Relaxed structures: B2AsBi

A uniaxial stress strained B2AsBi along [11-20]. Positive strain is tensile. Indices refer to the conventional cell of the ordered crystal (R3m). The atoms and the rest of the lattice relaxed, so that the only stress is the imposed one.

B2AsBi (R3m), -2% uniaxial strain along [11-20], relaxed in r2SCAN:
{"group": "Cm", "cell": {"a": 6.327, "b": 3.567, "c": 12.116, "beta": 99.8}, "sites": [["As", "2a", 0.1922, 0.5, 0.076], ["As", "2a", 0.435, 0, 0.3051], ["B", "2a", 0.0078, 0, 0.0225], ["B", "2a", 0.2482, 0, 0.7475], ["B", "2a", 0.25, 0.5, 0.2498], ["B", "2a", 0.4905, 0, 0.476], ["Bi", "2a", 0.1845, 0, 0.5512], ["Bi", "2a", 0.4418, 0.5, 0.8218]]}

B2AsBi (R3m), -2% uniaxial strain along [11-20], relaxed in PBEsol:
{"group": "Cm", "cell": {"a": 6.297, "b": 3.547, "c": 12.058, "beta": 99.75}, "sites": [["As", "2a", 0.1923, 0.5, 0.0758], ["As", "2a", 0.4351, 0, 0.3045], ["B", "2a", 0.0076, 0, 0.0228], ["B", "2a", 0.2479, 0, 0.7473], ["B", "2a", 0.2499, 0.5, 0.2499], ["B", "2a", 0.4903, 0, 0.4757], ["Bi", "2a", 0.1848, 0, 0.5515], ["Bi", "2a", 0.4421, 0.5, 0.8225]]}

B2AsBi (R3m), -1% uniaxial strain along [11-20], relaxed in r2SCAN:
{"group": "Cm", "cell": {"a": 6.315, "b": 3.603, "c": 12.107, "beta": 99.9}, "sites": [["As", "2a", 0.1921, 0.5, 0.0759], ["As", "2a", 0.435, 0, 0.3051], ["B", "2a", 0.0076, 0, 0.0224], ["B", "2a", 0.2487, 0, 0.7477], ["B", "2a", 0.25, 0.5, 0.2499], ["B", "2a", 0.4914, 0, 0.4762], ["Bi", "2a", 0.1841, 0, 0.5511], ["Bi", "2a", 0.4411, 0.5, 0.8216]]}

B2AsBi (R3m), -1% uniaxial strain along [11-20], relaxed in PBEsol:
{"group": "Cm", "cell": {"a": 6.283, "b": 3.584, "c": 12.05, "beta": 99.88}, "sites": [["As", "2a", 0.192, 0.5, 0.0757], ["As", "2a", 0.435, 0, 0.3047], ["B", "2a", 0.0076, 0, 0.0226], ["B", "2a", 0.2487, 0, 0.7476], ["B", "2a", 0.25, 0.5, 0.25], ["B", "2a", 0.4913, 0, 0.4761], ["Bi", "2a", 0.1842, 0, 0.5514], ["Bi", "2a", 0.4413, 0.5, 0.8221]]}

B2AsBi (R3m), +1% uniaxial strain along [11-20], relaxed in r2SCAN:
{"group": "Cm", "cell": {"a": 6.291, "b": 3.676, "c": 12.09, "beta": 100.1}, "sites": [["As", "2a", 0.1918, 0.5, 0.0758], ["As", "2a", 0.4351, 0, 0.3051], ["B", "2a", 0.0073, 0, 0.0223], ["B", "2a", 0.2499, 0, 0.7481], ["B", "2a", 0.2499, 0.5, 0.25], ["B", "2a", 0.493, 0, 0.4768], ["Bi", "2a", 0.1833, 0, 0.5508], ["Bi", "2a", 0.4398, 0.5, 0.8211]]}

B2AsBi (R3m), +1% uniaxial strain along [11-20], relaxed in PBEsol:
{"group": "Cm", "cell": {"a": 6.256, "b": 3.656, "c": 12.031, "beta": 100.11}, "sites": [["As", "2a", 0.1917, 0.5, 0.0755], ["As", "2a", 0.4348, 0, 0.3046], ["B", "2a", 0.0075, 0, 0.0225], ["B", "2a", 0.2499, 0, 0.748], ["B", "2a", 0.25, 0.5, 0.2501], ["B", "2a", 0.493, 0, 0.4767], ["Bi", "2a", 0.1833, 0, 0.551], ["Bi", "2a", 0.4399, 0.5, 0.8216]]}

B2AsBi (R3m), +2% uniaxial strain along [11-20], relaxed in r2SCAN:
{"group": "Cm", "cell": {"a": 6.279, "b": 3.712, "c": 12.081, "beta": 100.21}, "sites": [["As", "2a", 0.1918, 0.5, 0.0757], ["As", "2a", 0.4351, 0, 0.3051], ["B", "2a", 0.0071, 0, 0.0223], ["B", "2a", 0.2498, 0.5, 0.25], ["B", "2a", 0.2504, 0, 0.7483], ["B", "2a", 0.4939, 0, 0.477], ["Bi", "2a", 0.1829, 0, 0.5506], ["Bi", "2a", 0.439, 0.5, 0.8209]]}

B2AsBi (R3m), +2% uniaxial strain along [11-20], relaxed in PBEsol:
{"group": "Cm", "cell": {"a": 6.237, "b": 3.692, "c": 12.023, "beta": 100.26}, "sites": [["As", "2a", 0.0654, 0.5, 0.6956], ["As", "2a", 0.3086, 0, 0.9246], ["B", "2a", 0.0061, 0.5, 0.5232], ["B", "2a", 0.2494, 0.5, 0.2518], ["B", "2a", 0.2498, 0, 0.7498], ["B", "2a", 0.4925, 0.5, 0.9773], ["Bi", "2a", 0.0608, 0, 0.1785], ["Bi", "2a", 0.3173, 0.5, 0.4491]]}

B2AsBi (R3m), +2% uniaxial strain along [11-20], relaxed in r2SCAN+SOC:
{"group": "Cm", "cell": {"a": 6.274, "b": 3.708, "c": 12.076, "beta": 100.21}, "sites": [["As", "2a", 0.1917, 0.5, 0.0756], ["As", "2a", 0.435, 0, 0.3049], ["B", "2a", 0.0073, 0, 0.0226], ["B", "2a", 0.2498, 0.5, 0.25], ["B", "2a", 0.2504, 0, 0.7483], ["B", "2a", 0.4938, 0, 0.4769], ["Bi", "2a", 0.1829, 0, 0.5507], ["Bi", "2a", 0.4392, 0.5, 0.821]]}

B2AsBi (R3m), +2% uniaxial strain along [11-20], other dimensions held, relaxed in r2SCAN:
{"group": "Cm", "cell": {"a": 6.303, "b": 3.712, "c": 12.099, "beta": 100.0}, "sites": [["As", "2a", 0.0649, 0.5, 0.6948], ["As", "2a", 0.3079, 0, 0.9243], ["B", "2a", 0.0065, 0.5, 0.5229], ["B", "2a", 0.2496, 0.5, 0.2516], ["B", "2a", 0.2502, 0, 0.75], ["B", "2a", 0.4926, 0.5, 0.9777], ["Bi", "2a", 0.0608, 0, 0.1791], ["Bi", "2a", 0.3174, 0.5, 0.4494]]}

B2AsBi (R3m), +2% uniaxial strain along [11-20], other dimensions held, relaxed in PBEsol:
{"group": "Cm", "cell": {"a": 6.27, "b": 3.692, "c": 12.041, "beta": 100.0}, "sites": [["As", "2a", 0.0655, 0.5, 0.6954], ["As", "2a", 0.308, 0, 0.9246], ["B", "2a", 0.0065, 0.5, 0.5231], ["B", "2a", 0.2496, 0.5, 0.2518], ["B", "2a", 0.2502, 0, 0.7499], ["B", "2a", 0.4921, 0.5, 0.9775], ["Bi", "2a", 0.0608, 0, 0.1787], ["Bi", "2a", 0.3174, 0.5, 0.4492]]}
